Computed properties of Mn2NiPtS4O16 (C2/m)

Mn2NiPtS4O16 was derived from MnNiSe2O8 (P-3m1) by replacing Se by S, then replacing 50% of the Ni by Pt in an ordered pattern.

We optimised the atoms and lattice with plane-wave PBEsol in our DFT code, keeping the symmetry. We then ran the hybrid HSE06 (our DFT code) on the result.

Computing times, on virtual CPUs of a shared AMD EPYC server
Method | k-points | One run
PBEsol (our DFT code) | 4×4×4 | 2.3 min on 1 CPU
r2SCAN (VASP) | 4×4×4 | not given
TASK (VASP) | 4×4×4 | not given
HSEsol (our DFT code) | 3×3×3 | 1.7 min on 4 CPUs
HSE06 (our DFT code) | 3×3×3 | 1.7 min on 4 CPUs
One run is the wall time to compute the 24-atom cell from scratch, at fixed geometry with those k-points, plus any analysis of its bands, orbitals and charges, which differs between methods. Semilocal runs correct the energies, forces and stresses of HSEsol (our DFT code) and HSE06 (our DFT code) for a coarse k-mesh, and a single run's time leaves them out.

A machine-learned potential finds that this structure, once disturbed, distorts and gains at least 129 meV per atom. Spin-orbit coupling is left out of the properties listed below, though the crystal holds Pt. The formation energy's elemental references include antiferromagnetic fcc Mn and the S8 molecule. The HSE06 k-mesh is coarse, which can put its gap about 0.05 eV off. Bulk Mn2NiPtS4O16 was computed with parallel spins. At its relaxed geometry under PBEsol, one antiparallel start ends within 15 meV per magnetic atom, so the true order is left open. A review of the runs doubts the band gap, spin moment per atom and formation energy from r2SCAN (VASP), as a missing or small moment may come from starting with too little spin, or none.

{"space_group": "C2/m (No. 12)", "abc_angstrom": [15.414, 5.094, 8.821], "angles": [90, 123.87, 90], "sites": [["O", "4i", 0.7371, 0, 0.0875], ["O", "4i", 0.2291, 0, 0.5526], ["O", "8j", 0.3932, 0.257, 0.3004], ["O", "8j", 0.1232, 0.2576, 0.2138], ["O", "4i", 0.8752, 0, 0.0419], ["O", "4i", 0.3856, 0, 0.5526], ["Mn", "4i", 0.2542, 0, 0.254], ["Pt", "2a", 0, 0, 0], ["Ni", "2d", 0, 0.5, 0.5], ["S", "4i", 0.1495, 0, 0.8138], ["S", "4i", 0.6574, 0, 0.3304]]}

At 0 K, PBEsol finds it unstable, with imaginary vibration at the zone centre (down to 60i cm⁻¹).

Property | PBEsol | HSE06
Band gap (eV) | 0.17 | 3.07
Formation energy (eV/atom) | −1.097 | n/a
Spin moment per atom (μB) | 0.42 | 0.42
Volume per atom (Å³) | 11.98 | n/a

The PBEsol gap is so narrow that the bands may be crossed or inverted.